Relaxed structures: HgZn3STe3

Biaxial strain was applied to HgZn3STe3 in the (10-10) plane. Positive strain is tensile. Indices refer to the conventional cell of the ordered crystal (P3m1). The atoms and the rest of the lattice relaxed, so that the only stress is the imposed one.

HgZn3STe3 (P3m1), relaxed in PBEsol+U (VASP):
{"group": "P3m1", "cell": {"a": 4.212, "c": 13.919}, "sites": [["Hg", "1c", "2/3", "1/3", 0.5137], ["S", "1a", 0, 0, 0.9417], ["Te", "1a", 0, 0, 0.4205], ["Te", "1c", "2/3", "1/3", 0.1695], ["Te", "1c", "2/3", "1/3", 0.7114], ["Zn", "1a", 0, 0, 0.2338], ["Zn", "1a", 0, 0, 0.7778], ["Zn", "1c", "2/3", "1/3", 0.9816]]}

HgZn3STe3 (P3m1), relaxed in GAM (VASP):
{"group": "P3m1", "cell": {"a": 4.411, "c": 14.522}, "sites": [["Hg", "1c", "2/3", "1/3", 0.5116], ["S", "1a", 0, 0, 0.9395], ["Te", "1a", 0, 0, 0.4225], ["Te", "1c", "2/3", "1/3", 0.171], ["Te", "1c", "2/3", "1/3", 0.7095], ["Zn", "1a", 0, 0, 0.2353], ["Zn", "1a", 0, 0, 0.776], ["Zn", "1c", "2/3", "1/3", 0.9847]]}

HgZn3STe3 (P3m1), relaxed in revPBE0 (our DFT code):
{"group": "P3m1", "cell": {"a": 4.32, "c": 14.213}, "sites": [["Hg", "1c", "2/3", "1/3", 0.5111], ["S", "1a", 0, 0, 0.9405], ["Te", "1a", 0, 0, 0.4239], ["Te", "1c", "2/3", "1/3", 0.1717], ["Te", "1c", "2/3", "1/3", 0.708], ["Zn", "1a", 0, 0, 0.2364], ["Zn", "1a", 0, 0, 0.7746], ["Zn", "1c", "2/3", "1/3", 0.9837]]}

HgZn3STe3 (P3m1), relaxed in HSE06 (our DFT code):
{"group": "P3m1", "cell": {"a": 4.292, "c": 14.135}, "sites": [["Hg", "1c", "2/3", "1/3", 0.5114], ["S", "1a", 0, 0, 0.9407], ["Te", "1a", 0, 0, 0.4237], ["Te", "1c", "2/3", "1/3", 0.1715], ["Te", "1c", "2/3", "1/3", 0.7081], ["Zn", "1a", 0, 0, 0.2363], ["Zn", "1a", 0, 0, 0.7747], ["Zn", "1c", "2/3", "1/3", 0.9835]]}

HgZn3STe3 (P3m1), +0.8% biaxial strain in the (10-10) plane, relaxed in r2SCAN (our DFT code):
{"group": "Cm", "cell": {"a": 7.341, "b": 4.304, "c": 14.231, "beta": 90.02}, "sites": [["Hg", "2a", 0.1666, 0.5, 0.5129], ["S", "2a", 0.3318, 0, 0.9403], ["Te", "2a", 0.1692, 0.5, 0.7089], ["Te", "2a", 0.1695, 0.5, 0.1706], ["Te", "2a", 0.3306, 0, 0.4217], ["Zn", "2a", 0.1639, 0.5, 0.984], ["Zn", "2a", 0.334, 0, 0.7758], ["Zn", "2a", 0.3344, 0, 0.2359]]}

HgZn3STe3 (P3m1), +0.8% biaxial strain in the (10-10) plane, relaxed in PBEsol (our DFT code):
{"group": "Cm", "cell": {"a": 7.278, "b": 4.269, "c": 14.118, "beta": 90.02}, "sites": [["Hg", "2a", 0.1675, 0.5, 0.4868], ["S", "2a", 0.3313, 0, 0.0592], ["Te", "2a", 0.1692, 0.5, 0.2912], ["Te", "2a", 0.1692, 0.5, 0.8295], ["Te", "2a", 0.3311, 0, 0.5781], ["Zn", "2a", 0.1641, 0.5, 0.017], ["Zn", "2a", 0.3337, 0, 0.224], ["Zn", "2a", 0.3338, 0, 0.7642]]}

HgZn3STe3 (P3m1), +0.8% biaxial strain in the (10-10) plane, relaxed in PBEsol+U (VASP):
{"group": "Cm", "cell": {"a": 7.238, "b": 4.246, "c": 14.029, "beta": 90.01}, "sites": [["Hg", "2a", 0.1676, 0.5, 0.486], ["S", "2a", 0.3314, 0, 0.0589], ["Te", "2a", 0.1692, 0.5, 0.8307], ["Te", "2a", 0.1693, 0.5, 0.2891], ["Te", "2a", 0.3311, 0, 0.5797], ["Zn", "2a", 0.1638, 0.5, 0.0179], ["Zn", "2a", 0.3339, 0, 0.7657], ["Zn", "2a", 0.3339, 0, 0.2221]]}

HgZn3STe3 (P3m1), +0.8% biaxial strain in the (10-10) plane, relaxed in GAM (VASP):
{"group": "Cm", "cell": {"a": 7.58, "b": 4.446, "c": 14.638, "beta": 90.07}, "sites": [["Hg", "2a", 0.168, 0.5, 0.5118], ["S", "2a", 0.3332, 0, 0.939], ["Te", "2a", 0.1684, 0.5, 0.1708], ["Te", "2a", 0.1707, 0.5, 0.7093], ["Te", "2a", 0.3315, 0, 0.4223], ["Zn", "2a", 0.1581, 0.5, 0.9851], ["Zn", "2a", 0.3339, 0, 0.2356], ["Zn", "2a", 0.3362, 0, 0.7762]]}

HgZn3STe3 (P3m1), +0.8% biaxial strain in the (10-10) plane, relaxed in revPBE0 (our DFT code):
{"group": "Cm", "cell": {"a": 7.433, "b": 4.355, "c": 14.329, "beta": 90.01}, "sites": [["Hg", "2a", 0.3325, 0, 0.4888], ["S", "2a", 0.1679, 0.5, 0.0601], ["Te", "2a", 0.1686, 0.5, 0.5761], ["Te", "2a", 0.3309, 0, 0.2925], ["Te", "2a", 0.3312, 0, 0.8284], ["Zn", "2a", 0.166, 0.5, 0.2254], ["Zn", "2a", 0.1662, 0.5, 0.763], ["Zn", "2a", 0.3366, 0, 0.0157]]}

HgZn3STe3 (P3m1), +0.8% biaxial strain in the (10-10) plane, relaxed in HSE06 (our DFT code):
{"group": "Cm", "cell": {"a": 7.383, "b": 4.327, "c": 14.248, "beta": 90.01}, "sites": [["Hg", "2a", 0.3325, 0, 0.5115], ["S", "2a", 0.1682, 0.5, 0.9402], ["Te", "2a", 0.1686, 0.5, 0.4236], ["Te", "2a", 0.331, 0, 0.7076], ["Te", "2a", 0.3311, 0, 0.1714], ["Zn", "2a", 0.1661, 0.5, 0.7748], ["Zn", "2a", 0.1663, 0.5, 0.2369], ["Zn", "2a", 0.3363, 0, 0.984]]}

HgZn3STe3 (P3m1), +1.6% biaxial strain in the (10-10) plane, relaxed in r2SCAN (our DFT code):
{"group": "Cm", "cell": {"a": 7.288, "b": 4.338, "c": 14.344, "beta": 90.02}, "sites": [["Hg", "2a", 0.333, 0, 0.4866], ["S", "2a", 0.1696, 0.5, 0.0602], ["Te", "2a", 0.1719, 0.5, 0.5785], ["Te", "2a", 0.3281, 0, 0.8297], ["Te", "2a", 0.3284, 0, 0.2913], ["Zn", "2a", 0.1651, 0.5, 0.7639], ["Zn", "2a", 0.1655, 0.5, 0.2239], ["Zn", "2a", 0.3384, 0, 0.0159]]}

HgZn3STe3 (P3m1), +1.6% biaxial strain in the (10-10) plane, relaxed in PBEsol (our DFT code):
{"group": "Cm", "cell": {"a": 7.227, "b": 4.303, "c": 14.23, "beta": 90.02}, "sites": [["Hg", "2a", 0.1679, 0.5, 0.4866], ["S", "2a", 0.3296, 0, 0.0599], ["Te", "2a", 0.1715, 0.5, 0.2916], ["Te", "2a", 0.1717, 0.5, 0.8297], ["Te", "2a", 0.3288, 0, 0.5782], ["Zn", "2a", 0.1619, 0.5, 0.0165], ["Zn", "2a", 0.3342, 0, 0.2239], ["Zn", "2a", 0.3344, 0, 0.7637]]}

HgZn3STe3 (P3m1), +1.6% biaxial strain in the (10-10) plane, relaxed in PBEsol+U (VASP):
{"group": "Cm", "cell": {"a": 7.186, "b": 4.279, "c": 14.14, "beta": 90.01}, "sites": [["Hg", "2a", 0.1673, 0.5, 0.5143], ["S", "2a", 0.3301, 0, 0.9405], ["Te", "2a", 0.1717, 0.5, 0.7105], ["Te", "2a", 0.1718, 0.5, 0.1691], ["Te", "2a", 0.328, 0, 0.4203], ["Zn", "2a", 0.1621, 0.5, 0.9826], ["Zn", "2a", 0.3344, 0, 0.7779], ["Zn", "2a", 0.3346, 0, 0.2348]]}

HgZn3STe3 (P3m1), +1.6% biaxial strain in the (10-10) plane, relaxed in GAM (VASP):
{"group": "Cm", "cell": {"a": 7.537, "b": 4.481, "c": 14.754, "beta": 90.13}, "sites": [["Hg", "2a", 0.3325, 0, 0.488], ["S", "2a", 0.1666, 0.5, 0.0617], ["Te", "2a", 0.1712, 0.5, 0.5777], ["Te", "2a", 0.3262, 0, 0.291], ["Te", "2a", 0.3302, 0, 0.8293], ["Zn", "2a", 0.1616, 0.5, 0.2239], ["Zn", "2a", 0.1658, 0.5, 0.7641], ["Zn", "2a", 0.3459, 0, 0.0144]]}

HgZn3STe3 (P3m1), +1.6% biaxial strain in the (10-10) plane, relaxed in revPBE0 (our DFT code):
{"group": "Cm", "cell": {"a": 7.386, "b": 4.389, "c": 14.442, "beta": 90.07}, "sites": [["Hg", "2a", 0.1692, 0.5, 0.4887], ["S", "2a", 0.3303, 0, 0.0606], ["Te", "2a", 0.1701, 0.5, 0.8286], ["Te", "2a", 0.172, 0.5, 0.2928], ["Te", "2a", 0.3305, 0, 0.5763], ["Zn", "2a", 0.1595, 0.5, 0.0151], ["Zn", "2a", 0.3332, 0, 0.7626], ["Zn", "2a", 0.3352, 0, 0.2253]]}

HgZn3STe3 (P3m1), +1.6% biaxial strain in the (10-10) plane, relaxed in HSE06 (our DFT code):
{"group": "Cm", "cell": {"a": 7.336, "b": 4.361, "c": 14.361, "beta": 90.08}, "sites": [["Hg", "2a", 0.169, 0.5, 0.4884], ["S", "2a", 0.3299, 0, 0.0604], ["Te", "2a", 0.1705, 0.5, 0.8288], ["Te", "2a", 0.1718, 0.5, 0.2928], ["Te", "2a", 0.3303, 0, 0.5765], ["Zn", "2a", 0.1603, 0.5, 0.0153], ["Zn", "2a", 0.3333, 0, 0.7626], ["Zn", "2a", 0.3348, 0, 0.2252]]}

HgZn3STe3 (P3m1), +2.4% biaxial strain in the (10-10) plane, relaxed in r2SCAN (our DFT code):
{"group": "Cm", "cell": {"a": 7.241, "b": 4.372, "c": 14.457, "beta": 90.01}, "sites": [["Hg", "2a", 0.1678, 0.5, 0.5136], ["S", "2a", 0.3289, 0, 0.9392], ["Te", "2a", 0.1738, 0.5, 0.1701], ["Te", "2a", 0.1739, 0.5, 0.7084], ["Te", "2a", 0.3261, 0, 0.4214], ["Zn", "2a", 0.1594, 0.5, 0.9845], ["Zn", "2a", 0.335, 0, 0.2365], ["Zn", "2a", 0.3351, 0, 0.7763]]}

HgZn3STe3 (P3m1), +2.4% biaxial strain in the (10-10) plane, relaxed in PBEsol (our DFT code):
{"group": "Cm", "cell": {"a": 7.179, "b": 4.337, "c": 14.342, "beta": 90.02}, "sites": [["Hg", "2a", 0.1683, 0.5, 0.4864], ["S", "2a", 0.3281, 0, 0.0604], ["Te", "2a", 0.1738, 0.5, 0.292], ["Te", "2a", 0.1739, 0.5, 0.8299], ["Te", "2a", 0.3265, 0, 0.5782], ["Zn", "2a", 0.16, 0.5, 0.016], ["Zn", "2a", 0.3346, 0, 0.2238], ["Zn", "2a", 0.3348, 0, 0.7633]]}

HgZn3STe3 (P3m1), +2.4% biaxial strain in the (10-10) plane, relaxed in PBEsol+U (VASP):
{"group": "Cm", "cell": {"a": 7.138, "b": 4.313, "c": 14.252, "beta": 90.02}, "sites": [["Hg", "2a", 0.1677, 0.5, 0.5145], ["S", "2a", 0.3289, 0, 0.9398], ["Te", "2a", 0.1738, 0.5, 0.7101], ["Te", "2a", 0.1739, 0.5, 0.169], ["Te", "2a", 0.3257, 0, 0.4202], ["Zn", "2a", 0.1605, 0.5, 0.9831], ["Zn", "2a", 0.3348, 0, 0.778], ["Zn", "2a", 0.3348, 0, 0.2353]]}

HgZn3STe3 (P3m1), +2.4% biaxial strain in the (10-10) plane, relaxed in GAM (VASP):
{"group": "Cm", "cell": {"a": 7.498, "b": 4.517, "c": 14.87, "beta": 90.19}, "sites": [["Hg", "2a", 0.168, 0.5, 0.5121], ["S", "2a", 0.3328, 0, 0.9377], ["Te", "2a", 0.1708, 0.5, 0.1706], ["Te", "2a", 0.1769, 0.5, 0.7088], ["Te", "2a", 0.327, 0, 0.4223], ["Zn", "2a", 0.1494, 0.5, 0.9861], ["Zn", "2a", 0.3343, 0, 0.2363], ["Zn", "2a", 0.3407, 0, 0.7761]]}

HgZn3STe3 (P3m1), +2.4% biaxial strain in the (10-10) plane, relaxed in revPBE0 (our DFT code):
{"group": "Cm", "cell": {"a": 7.343, "b": 4.424, "c": 14.556, "beta": 90.11}, "sites": [["Hg", "2a", 0.3293, 0, 0.5113], ["S", "2a", 0.171, 0.5, 0.9389], ["Te", "2a", 0.1707, 0.5, 0.4236], ["Te", "2a", 0.3254, 0, 0.7068], ["Te", "2a", 0.3287, 0, 0.1713], ["Zn", "2a", 0.1638, 0.5, 0.7747], ["Zn", "2a", 0.1673, 0.5, 0.2379], ["Zn", "2a", 0.3437, 0, 0.9855]]}

HgZn3STe3 (P3m1), +2.4% biaxial strain in the (10-10) plane, relaxed in HSE06 (our DFT code):
{"group": "Cm", "cell": {"a": 7.292, "b": 4.395, "c": 14.474, "beta": 90.12}, "sites": [["Hg", "2a", 0.1704, 0.5, 0.4883], ["S", "2a", 0.3285, 0, 0.061], ["Te", "2a", 0.1719, 0.5, 0.8289], ["Te", "2a", 0.1743, 0.5, 0.2932], ["Te", "2a", 0.3289, 0, 0.5766], ["Zn", "2a", 0.1575, 0.5, 0.0147], ["Zn", "2a", 0.333, 0, 0.7621], ["Zn", "2a", 0.3356, 0, 0.2252]]}

HgZn3STe3 (P3m1), +2.4% biaxial strain in the (10-10) plane, other dimensions held, relaxed in r2SCAN (our DFT code):
{"group": "Cm", "cell": {"a": 7.396, "b": 4.372, "c": 14.457, "beta": 90.0}, "sites": [["Hg", "2a", 0.1673, 0.5, 0.5126], ["S", "2a", 0.3316, 0, 0.9393], ["Te", "2a", 0.1701, 0.5, 0.1708], ["Te", "2a", 0.1708, 0.5, 0.7086], ["Te", "2a", 0.3297, 0, 0.4222], ["Zn", "2a", 0.1615, 0.5, 0.9845], ["Zn", "2a", 0.3341, 0, 0.2363], ["Zn", "2a", 0.3348, 0, 0.7758]]}

HgZn3STe3 (P3m1), +2.4% biaxial strain in the (10-10) plane, other dimensions held, relaxed in PBEsol (our DFT code):
{"group": "Cm", "cell": {"a": 7.336, "b": 4.337, "c": 14.342, "beta": 90.0}, "sites": [["Hg", "2a", 0.168, 0.5, 0.5127], ["S", "2a", 0.3311, 0, 0.9396], ["Te", "2a", 0.1699, 0.5, 0.1709], ["Te", "2a", 0.1706, 0.5, 0.7083], ["Te", "2a", 0.3302, 0, 0.4226], ["Zn", "2a", 0.1621, 0.5, 0.9839], ["Zn", "2a", 0.3338, 0, 0.2365], ["Zn", "2a", 0.3344, 0, 0.7756]]}

HgZn3STe3 (P3m1), +2.4% biaxial strain in the (10-10) plane, other dimensions held, relaxed in PBEsol+U (VASP):
{"group": "Cm", "cell": {"a": 7.295, "b": 4.313, "c": 14.252, "beta": 90.0}, "sites": [["Hg", "2a", 0.168, 0.5, 0.5135], ["S", "2a", 0.3316, 0, 0.9398], ["Te", "2a", 0.1696, 0.5, 0.1698], ["Te", "2a", 0.1706, 0.5, 0.7103], ["Te", "2a", 0.33, 0, 0.4212], ["Zn", "2a", 0.1624, 0.5, 0.983], ["Zn", "2a", 0.3334, 0, 0.2351], ["Zn", "2a", 0.3345, 0, 0.7774]]}

HgZn3STe3 (P3m1), +2.4% biaxial strain in the (10-10) plane, other dimensions held, relaxed in GAM (VASP):
{"group": "Cm", "cell": {"a": 7.64, "b": 4.517, "c": 14.87, "beta": 90.0}, "sites": [["Hg", "2a", 0.1678, 0.5, 0.5115], ["S", "2a", 0.3355, 0, 0.9377], ["Te", "2a", 0.1679, 0.5, 0.171], ["Te", "2a", 0.1745, 0.5, 0.7089], ["Te", "2a", 0.3302, 0, 0.4228], ["Zn", "2a", 0.1508, 0.5, 0.9861], ["Zn", "2a", 0.3333, 0, 0.2362], ["Zn", "2a", 0.34, 0, 0.7758]]}

HgZn3STe3 (P3m1), +2.4% biaxial strain in the (10-10) plane, other dimensions held, relaxed in revPBE0 (our DFT code):
{"group": "Cm", "cell": {"a": 7.483, "b": 4.424, "c": 14.556, "beta": 90.0}, "sites": [["Hg", "2a", 0.1689, 0.5, 0.5106], ["S", "2a", 0.3316, 0, 0.9389], ["Te", "2a", 0.169, 0.5, 0.1719], ["Te", "2a", 0.1715, 0.5, 0.707], ["Te", "2a", 0.3312, 0, 0.4243], ["Zn", "2a", 0.1589, 0.5, 0.9853], ["Zn", "2a", 0.3331, 0, 0.2377], ["Zn", "2a", 0.3358, 0, 0.7744]]}

HgZn3STe3 (P3m1), +2.4% biaxial strain in the (10-10) plane, other dimensions held, relaxed in HSE06 (our DFT code):
{"group": "Cm", "cell": {"a": 7.435, "b": 4.395, "c": 14.474, "beta": 90.0}, "sites": [["Hg", "2a", 0.1688, 0.5, 0.5109], ["S", "2a", 0.3313, 0, 0.9391], ["Te", "2a", 0.1692, 0.5, 0.1717], ["Te", "2a", 0.1712, 0.5, 0.7071], ["Te", "2a", 0.331, 0, 0.4242], ["Zn", "2a", 0.16, 0.5, 0.985], ["Zn", "2a", 0.3332, 0, 0.2376], ["Zn", "2a", 0.3353, 0, 0.7744]]}
